ScZrBi (P4/nmm)

The starting structure is a calculated one from the Alexandria database (agm005650132).

Method
The geometry is from r2SCAN (our DFT code, 500 eV cutoff) under symmetry constraints. Single-point runs followed with the hybrid HSE06 (our DFT code). Values from PBEsol (our DFT code) and the machine-learned potential MACE-MPA-0 follow a separate relaxation.

Computing times, on virtual CPUs of a shared AMD EPYC server
Method | k-points | One run
r2SCAN (our DFT code) | 9×9×5 | 34 s on 1 CPU
r2SCAN (GPAW) | 9×9×5 | not given
PBEsol (our DFT code) | 9×9×5 | 19 s on 1 CPU
SCAN+rVV10 (VASP) | 9×9×5 | not given
r2SCAN+SOC (our DFT code) | 9×9×5 | 86 s on 2 CPUs
HSE06 (our DFT code) | 9×9×5 | 37 s on 8 CPUs
MACE-MPA-0 | n/a | under 1 s on 1 CPU
One run is the wall time to compute the 6-atom cell from scratch, at fixed geometry with those k-points, plus any analysis of its bands, orbitals and charges, which differs between methods.

HSE06 tends to make a metal's bands too wide and its moments too large, so a GGA is often nearer to measurement. The density of states is a broadened average over interpolated bands, and can be 20% or more from the value at the Fermi level itself.

Structure
The crystal is tetragonal (P4/nmm). Its primitive cell in JSON:
{"lattice_angstrom": [[4.2911, 0.0, 0.0], [0.0, 4.2911, 0.0], [0.0, 0.0, 7.9658]], "species": ["Sc", "Sc", "Zr", "Zr", "Bi", "Bi"], "fractional": [[0.5, 0.0, 0.3379], [0.0, 0.5, 0.6621], [0.0, 0.0, 0.0], [0.5, 0.5, 0.0], [0.5, 0.0, 0.7154], [0.0, 0.5, 0.2846]]}

Properties
Property | r2SCAN | HSE06 | PBEsol | MACE-MPA-0
Formation energy (eV/atom) | −0.599 | n/a | −0.558 | −0.489
Volume per atom (Å³) | 24.45 | n/a | 23.61 | 24.46
Bulk modulus (GPa) | n/a | n/a | 84 | 71
Density of states at E_F (states/eV per atom) | 0.86 | 0.67 | 0.92 | n/a
Shear modulus (GPa) | n/a | n/a | 29 | 24
Highest phonon at Γ (cm⁻¹) | n/a | n/a | 236 | 200

It has no band gap in r2SCAN, and the states at the Fermi level are mainly Sc d and Zr d. It has none in HSE06 either.

Stability
At 0 K, PBEsol finds no imaginary vibration at the zone centre.